Relaxed structures from a DFT study of Br on N's site in AlN (P63mc)

They can include metastable forms, forms that only their symmetry keeps from distorting, and reference structures, such as a clean host or a free molecule. Many lattices were held, and may come from another functional.

A supercell with the defect (36 Al, 1 Br and 35 N atoms, charge +2), relaxed in r2SCAN:
72
Lattice="9.3154 0 0 4.6577 8.0673 0 0 0 9.952" pbc="T T T"
Al 4.658 4.482 0.011
Br 9.313 1.791 1.76
N 3.121 1.791 1.902
N 6.189 1.791 1.902
N 4.655 4.48 1.906
N 7.75 4.496 1.902
N 10.875 4.496 1.902
N 6.217 7.152 1.902
N 9.313 7.169 1.907
N 12.409 7.152 1.902
Al 4.657 0.901 2.48
Al 3.116 3.592 2.499
Al 6.199 3.592 2.499
Al 4.657 6.262 2.499
Al 7.758 6.272 2.48
Al 10.872 6.272 2.48
Al 1.858 0.72 2.661
Al 7.457 0.72 2.661
Al 9.315 3.938 2.661
N 4.66 0.896 4.374
N 3.11 3.589 4.389
N 6.21 3.589 4.389
N 4.66 6.274 4.389
N 7.767 6.278 4.375
N 10.868 6.278 4.375
N 1.566 0.892 4.471
N 7.754 0.892 4.471
N 9.318 3.601 4.471
Al 3.142 1.819 5.01
Al 6.174 1.818 5.01
Al 9.315 1.793 5.048
Al 4.658 4.482 4.991
Al 7.723 4.501 5.01
Al 10.908 4.501 5.01
Al 6.206 7.127 5.01
Al 12.425 7.127 5.01
Al 9.315 7.171 4.986
N 3.131 1.806 6.877
N 6.179 1.806 6.877
N 4.655 4.48 6.886
N 7.733 4.497 6.877
N 10.893 4.497 6.877
N 6.209 7.137 6.877
N 12.417 7.137 6.877
N 9.313 7.169 6.882
N 9.313 1.791 7.009
Al 1.641 0.845 7.399
Al 7.674 0.845 7.399
Al 9.315 3.688 7.399
Al 4.657 0.892 7.485
Al 3.116 3.592 7.487
Al 6.198 3.592 7.487
Al 4.657 6.261 7.487
Al 7.766 6.277 7.485
Al 10.864 6.277 7.485
Al 9.315 1.793 9.222
N 1.595 0.875 9.287
N 7.725 0.875 9.287
N 9.318 3.634 9.288
N 4.66 0.897 9.377
N 3.104 3.586 9.383
N 6.216 3.586 9.383
N 4.66 6.28 9.383
N 7.766 6.278 9.377
N 10.869 6.278 9.377
Al 3.105 1.79 9.938
Al 6.21 1.79 9.938
Al 7.765 4.484 9.938
Al 10.866 4.484 9.938
Al 6.213 7.172 9.938
Al 12.418 7.172 9.938
Al 9.315 7.171 9.951

A supercell with the defect (96 Al, 1 Br and 95 N atoms, charge +2), relaxed in r2SCAN:
192
Lattice="12.4205 0 0 6.2102 10.7565 0 0 0 14.928" pbc="T T T"
Al 4.659 4.483 0.003
Al 7.761 4.483 0.003
Al 6.21 7.169 0.003
Br 12.421 1.793 1.767
N 3.149 1.79 1.9
N 6.21 1.806 1.892
N 9.271 1.791 1.9
N 4.655 4.48 1.905
N 7.764 4.48 1.905
N 10.846 4.521 1.899
N 13.993 4.521 1.9
N 6.21 7.172 1.905
N 9.302 7.163 1.892
N 12.42 7.169 1.907
N 15.537 7.164 1.892
N 7.786 9.822 1.899
N 17.054 9.822 1.9
N 10.866 9.86 1.907
N 13.974 9.861 1.907
Al 4.71 0.898 2.493
Al 7.711 0.898 2.493
Al 3.117 3.592 2.508
Al 6.21 3.594 2.493
Al 9.303 3.593 2.508
Al 4.665 6.27 2.493
Al 7.755 6.27 2.493
Al 10.841 6.319 2.493
Al 14 6.319 2.493
Al 6.21 8.949 2.508
Al 9.34 8.918 2.493
Al 15.501 8.918 2.493
Al 12.421 8.964 2.496
Al 1.888 0.702 2.647
Al 10.533 0.703 2.647
Al 12.42 3.974 2.647
N 1.572 0.885 4.444
N 4.656 0.898 4.392
N 7.766 0.899 4.392
N 10.849 0.886 4.444
N 3.101 3.583 4.405
N 6.211 3.585 4.39
N 9.32 3.584 4.405
N 12.421 3.608 4.444
N 4.657 6.275 4.39
N 7.764 6.276 4.39
N 10.868 6.272 4.392
N 13.974 6.272 4.392
N 6.211 8.969 4.405
N 9.313 8.965 4.392
N 12.421 8.964 4.39
N 15.529 8.965 4.392
Al 3.131 1.807 5.036
Al 6.21 1.798 4.991
Al 9.29 1.807 5.036
Al 12.42 1.793 5.016
Al 4.664 4.486 4.987
Al 7.756 4.486 4.987
Al 10.842 4.497 5.037
Al 13.998 4.497 5.036
Al 6.21 7.163 4.987
Al 9.311 7.168 4.992
Al 12.421 7.175 4.989
Al 15.53 7.168 4.991
Al 7.763 9.83 5.037
Al 17.078 9.831 5.036
Al 10.871 9.858 4.989
Al 13.97 9.858 4.989
N 3.105 1.793 6.914
N 6.21 1.793 6.881
N 9.314 1.793 6.914
N 12.42 1.792 6.901
N 4.659 4.482 6.88
N 7.761 4.482 6.88
N 10.867 4.482 6.914
N 13.973 4.482 6.914
N 6.21 7.169 6.88
N 9.314 7.17 6.881
N 12.42 7.171 6.88
N 15.526 7.17 6.881
N 7.762 9.859 6.914
N 10.868 9.859 6.88
N 13.972 9.859 6.88
N 17.078 9.859 6.914
Al 1.552 0.897 7.504
Al 4.667 0.891 7.482
Al 7.754 0.891 7.482
Al 10.868 0.897 7.504
Al 3.117 3.592 7.489
Al 6.21 3.587 7.476
Al 9.304 3.592 7.489
Al 12.42 3.585 7.504
Al 4.659 6.274 7.476
Al 7.762 6.274 7.476
Al 10.868 6.285 7.482
Al 13.973 6.285 7.481
Al 6.21 8.95 7.489
Al 9.325 8.959 7.482
Al 12.421 8.964 7.475
Al 15.516 8.959 7.482
N 1.547 0.9 9.413
N 4.665 0.892 9.37
N 7.757 0.892 9.37
N 10.875 0.9 9.413
N 3.114 3.591 9.373
N 6.211 3.586 9.371
N 9.307 3.591 9.373
N 12.421 3.579 9.413
N 4.658 6.275 9.371
N 7.763 6.275 9.371
N 10.869 6.283 9.37
N 13.972 6.283 9.37
N 6.211 8.954 9.373
N 9.323 8.961 9.37
N 12.421 8.964 9.369
N 15.519 8.961 9.37
Al 3.126 1.801 9.945
Al 9.295 1.801 9.945
Al 10.85 4.496 9.945
Al 13.99 4.496 9.945
Al 7.766 9.838 9.945
Al 17.075 9.838 9.945
Al 6.21 1.795 9.96
Al 12.42 1.793 10.001
Al 4.664 4.486 9.963
Al 7.756 4.486 9.963
Al 6.21 7.163 9.963
Al 9.314 7.17 9.96
Al 12.42 7.176 9.96
Al 15.527 7.17 9.96
Al 10.872 9.858 9.961
Al 13.969 9.858 9.961
N 3.135 1.804 11.835
N 9.284 1.804 11.835
N 10.842 4.503 11.835
N 13.998 4.502 11.835
N 7.768 9.827 11.835
N 17.072 9.827 11.835
N 6.21 1.797 11.857
N 4.661 4.484 11.86
N 7.758 4.484 11.86
N 6.21 7.166 11.86
N 9.311 7.168 11.857
N 12.42 7.172 11.859
N 15.529 7.168 11.857
N 10.868 9.859 11.859
N 13.972 9.859 11.859
N 12.42 1.792 12
Al 1.647 0.842 12.362
Al 10.774 0.842 12.363
Al 4.674 0.895 12.44
Al 7.746 0.895 12.44
Al 3.116 3.592 12.438
Al 6.21 3.589 12.446
Al 9.305 3.592 12.438
Al 12.42 3.694 12.362
Al 4.66 6.273 12.446
Al 7.76 6.273 12.446
Al 10.861 6.29 12.44
Al 13.98 6.29 12.44
Al 6.21 8.951 12.438
Al 9.325 8.951 12.44
Al 12.421 8.964 12.446
Al 15.516 8.951 12.44
Al 12.421 1.793 14.182
N 1.598 0.871 14.262
N 4.663 0.895 14.341
N 7.759 0.895 14.341
N 10.824 0.871 14.262
N 3.1 3.583 14.346
N 6.211 3.588 14.345
N 9.321 3.583 14.345
N 12.421 3.638 14.262
N 4.66 6.274 14.345
N 7.762 6.274 14.345
N 10.868 6.28 14.34
N 13.974 6.28 14.341
N 6.211 8.97 14.345
N 9.32 8.961 14.34
N 12.421 8.964 14.347
N 15.522 8.961 14.341
Al 3.115 1.789 14.909
Al 6.21 1.797 14.919
Al 9.305 1.79 14.909
Al 10.866 4.493 14.909
Al 13.975 4.492 14.909
Al 9.311 7.169 14.919
Al 12.42 7.174 14.925
Al 15.53 7.169 14.919
Al 7.771 9.853 14.909
Al 10.87 9.859 14.925
Al 13.971 9.859 14.925
Al 17.07 9.853 14.909

A supercell with the defect (36 Al, 1 Br and 35 N atoms, charge +2), relaxed in HSE06 with r2SCAN's correction to the forces for the k-mesh:
72
Lattice="9.3133 0 0 4.6567 8.0656 0 0 0 9.9491" pbc="T T T"
Al 4.657 4.481 0.011
Br 9.311 1.79 1.762
N 3.12 1.79 1.902
N 6.188 1.79 1.902
N 4.654 4.479 1.906
N 7.749 4.494 1.902
N 10.872 4.494 1.902
N 6.215 7.151 1.902
N 9.311 7.167 1.907
N 12.406 7.151 1.902
Al 4.656 0.901 2.477
Al 3.115 3.591 2.498
Al 6.198 3.591 2.498
Al 4.656 6.261 2.498
Al 7.756 6.27 2.477
Al 10.87 6.271 2.477
Al 1.86 0.718 2.662
Al 7.452 0.718 2.663
Al 9.313 3.941 2.662
N 4.659 0.896 4.372
N 3.109 3.589 4.387
N 6.209 3.588 4.387
N 4.659 6.273 4.387
N 7.765 6.277 4.372
N 10.866 6.277 4.372
N 1.567 0.892 4.47
N 7.752 0.891 4.47
N 9.316 3.601 4.47
Al 3.142 1.818 5.009
Al 6.172 1.818 5.009
Al 9.313 1.793 5.044
Al 4.657 4.481 4.989
Al 7.72 4.5 5.009
Al 10.906 4.5 5.009
Al 6.205 7.125 5.009
Al 12.422 7.125 5.009
Al 9.313 7.17 4.983
N 3.131 1.805 6.875
N 6.177 1.805 6.875
N 4.654 4.479 6.884
N 7.731 4.496 6.875
N 10.89 4.496 6.875
N 6.208 7.135 6.875
N 12.414 7.135 6.875
N 9.311 7.167 6.879
N 9.311 1.79 7.003
Al 1.64 0.845 7.395
Al 7.673 0.845 7.395
Al 9.313 3.686 7.395
Al 4.656 0.891 7.483
Al 3.116 3.591 7.485
Al 6.197 3.591 7.485
Al 4.656 6.26 7.485
Al 7.765 6.275 7.483
Al 10.861 6.275 7.483
Al 9.313 1.793 9.223
N 1.594 0.876 9.284
N 7.724 0.876 9.284
N 9.316 3.633 9.284
N 4.659 0.897 9.375
N 3.104 3.585 9.38
N 6.215 3.585 9.38
N 4.659 6.279 9.38
N 7.765 6.276 9.375
N 10.867 6.276 9.375
Al 3.104 1.79 9.935
Al 6.209 1.79 9.935
Al 7.764 4.482 9.935
Al 10.863 4.482 9.935
Al 6.211 7.171 9.935
Al 9.313 7.17 9.948
Al 12.416 7.171 9.935

A supercell with the defect (36 Al, 1 Br and 35 N atoms, charge +2), relaxed in PBEsol with r2SCAN's correction to the forces for the k-mesh:
72
Lattice="9.3391 0 0 4.6695 8.0879 0 0 0 9.9644" pbc="T T T"
Al 4.67 4.494 0.01
Br 9.336 1.795 1.758
N 3.128 1.797 1.903
N 6.205 1.797 1.903
N 4.667 4.491 1.909
N 7.769 4.505 1.903
N 10.904 4.505 1.903
N 6.23 7.17 1.903
N 9.336 7.187 1.909
N 12.443 7.17 1.903
Al 4.669 0.904 2.479
Al 3.123 3.601 2.5
Al 6.215 3.601 2.5
Al 4.669 6.278 2.5
Al 7.778 6.288 2.479
Al 10.9 6.288 2.479
Al 1.866 0.719 2.669
Al 7.472 0.72 2.669
Al 9.338 3.952 2.669
N 4.672 0.899 4.378
N 3.118 3.599 4.394
N 6.226 3.599 4.394
N 4.672 6.29 4.394
N 7.788 6.295 4.378
N 10.896 6.295 4.378
N 1.57 0.895 4.484
N 7.774 0.895 4.484
N 9.342 3.61 4.484
Al 3.151 1.824 5.016
Al 6.188 1.824 5.016
Al 4.67 4.494 4.996
Al 7.741 4.513 5.016
Al 10.938 4.513 5.016
Al 6.222 7.143 5.016
Al 12.456 7.143 5.016
Al 9.339 7.19 4.989
Al 9.339 1.798 5.055
N 3.141 1.811 6.887
N 6.193 1.811 6.887
N 4.667 4.491 6.895
N 7.75 4.509 6.887
N 10.922 4.509 6.887
N 6.224 7.152 6.887
N 9.336 7.187 6.89
N 12.448 7.152 6.887
N 9.336 1.795 7.018
Al 1.646 0.847 7.404
Al 7.693 0.847 7.404
Al 9.339 3.698 7.403
Al 4.669 0.894 7.496
Al 3.124 3.601 7.497
Al 6.214 3.601 7.497
Al 4.669 6.277 7.497
Al 7.786 6.293 7.496
Al 10.891 6.293 7.496
Al 9.339 1.798 9.233
N 1.6 0.877 9.299
N 7.744 0.878 9.299
N 9.342 3.645 9.299
N 4.672 0.9 9.391
N 3.113 3.595 9.396
N 6.232 3.595 9.396
N 4.672 6.296 9.396
N 7.786 6.294 9.391
N 10.897 6.294 9.391
Al 3.112 1.795 9.949
Al 6.228 1.795 9.949
Al 7.786 4.494 9.949
Al 10.893 4.494 9.949
Al 6.228 7.192 9.949
Al 12.451 7.192 9.949
Al 9.339 7.19 9.962
